Relaxed structures: Ti4TaNb3Ru8

The amount of W in Ti4TaNb3Ru8 was varied, by putting it in place of one Ti atom (site 1 of 2) in cells of 48 and 16 atoms. In each cell the atoms and the lattice relaxed.

Ti4TaNb3Ru8 (R-3m), relaxed in PBEsol:
{"group": "R-3m", "cell": {"a": 4.375, "c": 42.935}, "sites": [["Nb", "3b", 0, 0, 0.5], ["Nb", "6c", 0, 0, 0.2499], ["Ru", "6c", 0, 0, 0.0621], ["Ru", "6c", 0, 0, 0.1874], ["Ru", "6c", 0, 0, 0.3128], ["Ru", "6c", 0, 0, 0.4376], ["Ta", "3a", 0, 0, 0], ["Ti", "6c", 0, 0, 0.1248], ["Ti", "6c", 0, 0, 0.3754]]}

Ti4TaNb3Ru8 (R-3m), relaxed in HSE06:
{"group": "R-3m", "cell": {"a": 4.382, "c": 42.992}, "sites": [["Nb", "3b", 0, 0, 0.5], ["Nb", "6c", 0, 0, 0.2499], ["Ru", "6c", 0, 0, 0.0621], ["Ru", "6c", 0, 0, 0.1874], ["Ru", "6c", 0, 0, 0.3128], ["Ru", "6c", 0, 0, 0.4376], ["Ta", "3a", 0, 0, 0], ["Ti", "6c", 0, 0, 0.1248], ["Ti", "6c", 0, 0, 0.3755]]}

W substituting for Ti (site 1 of 2) in Ti4TaNb3Ru8 (R-3m), 8.33% W, relaxed in r2SCAN (doubtful: the result may have an error that comes from the set-up or the analysis):
48
Lattice="6.5987 -3.8098 -0.0026 -6.599 -3.8103 0.0013 2.2039 -1.2724 -14.4745" pbc="T T T"
Ru -2.196 -3.811 -13.552
Ru 6.601 -3.812 -13.555
Ru 2.203 -3.812 -13.534
Ti 2.203 -6.37 -12.659
Ti -2.181 -6.343 -12.657
Ti -0.014 -2.532 -12.655
Ru 0.006 -5.082 -11.776
Ru 4.396 -5.078 -11.778
Ru 2.204 -1.275 -11.776
Nb 0.003 -7.616 -10.847
Nb -2.202 -3.815 -10.845
Nb 2.207 -3.814 -10.844
Ru 2.202 -6.349 -9.952
Ru 0.005 -2.543 -9.997
Ru 4.4 -2.543 -9.952
Ti -4.376 -5.068 -9.056
Ti 0.001 -5.107 -9.058
Ti 4.384 -5.071 -9.059
Ru 0.003 -7.62 -8.167
Ru -2.198 -3.813 -8.166
Ru 2.204 -3.813 -8.163
Nb 0.003 -2.542 -7.377
Nb -2.196 -6.351 -7.188
Nb 2.202 -6.353 -7.189
Ru -4.374 -5.069 -6.399
Ru 0.002 -5.107 -6.4
Ru 4.38 -5.069 -6.402
Ti 0.003 -7.579 -5.327
Ti -2.234 -3.833 -5.326
Ti 2.239 -3.833 -5.332
Ru 0.005 -2.543 -4.913
Ru 2.202 -6.351 -4.509
Ru 4.402 -2.541 -4.509
Nb 4.67 -5.236 -3.593
Nb -0.001 -4.773 -3.59
Nb 1.933 -1.423 -3.59
Ru 0.002 -7.429 -2.59
Ru -2.364 -3.908 -2.589
Ru 2.364 -3.905 -2.595
W 0 -2.54 -2.031
Ti 2.2 -6.348 -1.867
Ti 4.398 -2.542 -1.867
Ru -4.401 -5.078 -0.798
Ru -0.003 -5.08 -0.799
Ru 4.4 -5.08 -0.802
Ta -2.16 -3.786 -0.024
Ta 2.156 -3.785 -0.027
Ta -0.001 -0.047 -0.024

W substituting for Ti (site 1 of 2) in Ti4TaNb3Ru8 (R-3m), 8.33% W, relaxed in PBEsol (doubtful: the result may have an error that comes from the set-up or the analysis):
48
Lattice="6.5585 -3.7865 -0.006 -6.5603 -3.7896 0.003 2.196 -1.2679 -14.3704" pbc="T T T"
Ru -2.178 -3.793 -13.457
Ru 6.567 -3.793 -13.463
Ru 2.194 -3.792 -13.439
Ti -2.161 -6.309 -12.559
Ti 2.194 -6.338 -12.562
Ti -0.011 -2.52 -12.561
Ru 0.012 -5.053 -11.693
Ru 4.374 -5.051 -11.696
Ru 2.195 -1.272 -11.693
Nb 0.006 -7.574 -10.769
Nb -2.186 -3.796 -10.766
Nb 2.199 -3.795 -10.764
Ru 2.191 -6.314 -9.876
Ru 0.009 -2.531 -9.923
Ru 4.376 -2.529 -9.876
Ti 0.001 -5.077 -8.994
Ti -4.35 -5.041 -8.991
Ti 4.363 -5.045 -8.998
Ru 0.003 -7.575 -8.103
Ru -2.186 -3.794 -8.1
Ru 2.195 -3.793 -8.098
Nb 0.004 -2.528 -7.322
Nb -2.182 -6.316 -7.136
Nb 2.19 -6.317 -7.139
Ru 4.356 -5.041 -6.353
Ru 0.004 -5.078 -6.349
Ru -4.348 -5.042 -6.346
Ti 0.002 -7.543 -5.293
Ti -2.214 -3.809 -5.29
Ti 2.223 -3.809 -5.298
Ru 0.009 -2.531 -4.855
Ru 2.188 -6.315 -4.48
Ru 4.376 -2.526 -4.48
Nb 4.626 -5.196 -3.572
Nb -0.002 -4.769 -3.568
Nb 1.942 -1.403 -3.568
Ru 0.002 -7.389 -2.587
Ru -2.348 -3.885 -2.584
Ru 2.346 -3.88 -2.597
W -0.002 -2.525 -2.007
Ti 2.188 -6.311 -1.857
Ti 4.372 -2.528 -1.857
Ru -0.004 -5.055 -0.8
Ru -4.372 -5.048 -0.797
Ru 4.369 -5.048 -0.805
Ta -2.145 -3.764 -0.025
Ta 2.14 -3.761 -0.032
Ta 0 -0.049 -0.025

W substituting for Ti (site 1 of 2) in Ti4TaNb3Ru8 (R-3m), 8.33% W, relaxed in HSE06 (doubtful: the result may have an error that comes from the set-up or the analysis):
48
Lattice="6.5726 -3.7947 0.0009 -6.5722 -3.7941 -0.0005 2.1894 -1.264 -14.436" pbc="T T T"
Ru -0.001 -7.586 -13.503
Ru -2.193 -3.795 -13.504
Ru 2.192 -3.795 -13.483
Ti -2.178 -6.315 -12.63
Ti 2.19 -6.339 -12.629
Ti -0.014 -2.521 -12.617
Ru -4.379 -5.057 -11.737
Ru 0 -5.063 -11.737
Ru 4.376 -5.056 -11.737
Nb 0 -7.582 -10.811
Nb -2.197 -3.797 -10.812
Nb 2.196 -3.797 -10.809
Ru 0.001 -2.53 -9.977
Ru 2.19 -6.323 -9.931
Ru 4.38 -2.529 -9.931
Ti -0.001 -5.088 -9.027
Ti -4.357 -5.043 -9.027
Ti 4.357 -5.045 -9.028
Ru -2.191 -3.794 -8.152
Ru 6.572 -3.794 -8.151
Ru 2.19 -3.794 -8.148
Nb -0.002 -2.528 -7.368
Nb 2.19 -6.324 -7.163
Nb 4.381 -2.529 -7.163
Ru -0.001 -5.084 -6.392
Ru -4.361 -5.046 -6.392
Ru 4.36 -5.047 -6.393
Ti 0 -7.546 -5.302
Ti -2.227 -3.815 -5.303
Ti 2.227 -3.815 -5.307
Ru 0 -2.53 -4.934
Ru 2.191 -6.324 -4.499
Ru 4.381 -2.53 -4.499
Nb 4.678 -5.231 -3.586
Nb 0 -4.716 -3.585
Nb 1.893 -1.436 -3.585
Ru 0 -7.39 -2.573
Ru -2.363 -3.893 -2.573
Ru 2.36 -3.892 -2.573
W -0.002 -2.529 -2.05
Ti 2.191 -6.324 -1.868
Ti 4.382 -2.53 -1.868
Ru 0.001 -5.058 -0.79
Ru 4.381 -5.059 -0.792
Ru 2.19 -1.266 -0.79
Ta -2.151 -3.769 -0.025
Ta 2.153 -3.773 -0.023
Ta -0.002 -0.047 -0.025

W substituting for Ti (site 1 of 2) in Ti4TaNb3Ru8 (R-3m), 25% W, relaxed in r2SCAN:
16
Lattice="-2.1982 3.8074 0 2.1982 3.8074 0 -2.1982 -1.2691 -14.5023" pbc="T T T"
Ru -2.198 3.807 -13.506
Ti -2.198 1.269 -12.677
Ru 0 2.538 -11.771
Nb -2.198 3.807 -10.858
Ru -2.198 1.269 -9.968
Ti 0 2.538 -9.064
Ru -2.198 3.807 -8.164
Nb -2.198 1.269 -7.266
Ru 0 2.538 -6.372
Ti -2.198 3.807 -5.444
Ru 0 5.077 -4.635
Nb 0 2.538 -3.432
Ru -2.198 3.807 -3.002
W 0 5.077 -1.809
Ru 0 2.538 -0.629
Ta -2.198 3.807 -0.17

W substituting for Ti (site 1 of 2) in Ti4TaNb3Ru8 (R-3m), 25% W, relaxed in PBEsol:
16
Lattice="-2.1865 3.7871 0 2.1865 3.7871 0 -2.1865 -1.2624 -14.3942" pbc="T T T"
Ru -2.186 3.787 -13.409
Ti -2.186 1.262 -12.572
Ru 0 2.525 -11.688
Nb -2.186 3.787 -10.772
Ru -2.186 1.262 -9.895
Ti 0 2.525 -8.996
Ru -2.186 3.787 -8.101
Nb -2.186 1.262 -7.217
Ru 0 2.525 -6.317
Ti -2.186 3.787 -5.414
Ru 0 5.049 -4.594
Nb 0 2.525 -3.403
Ru -2.186 3.787 -2.979
W 0 5.049 -1.799
Ru 0 2.525 -0.626
Ta -2.186 3.787 -0.174

W substituting for Ti (site 1 of 2) in Ti4TaNb3Ru8 (R-3m), 25% W, relaxed in HSE06:
16
Lattice="-2.1875 3.7888 0 2.1875 3.7888 0 -2.1875 -1.2629 -14.4962" pbc="T T T"
Ru -2.187 3.789 -13.475
Ti -2.187 1.263 -12.682
Ru 0 2.526 -11.737
Nb -2.187 3.789 -10.863
Ru -2.187 1.263 -9.955
Ti 0 2.526 -9.058
Ru -2.187 3.789 -8.171
Nb -2.187 1.263 -7.25
Ru 0 2.526 -6.398
Ti -2.187 3.789 -5.43
Ru 0 5.052 -4.657
Nb 0 2.526 -3.419
Ru -2.187 3.789 -3.032
W 0 5.052 -1.811
Ru 0 2.526 -0.606
Ta -2.187 3.789 -0.178
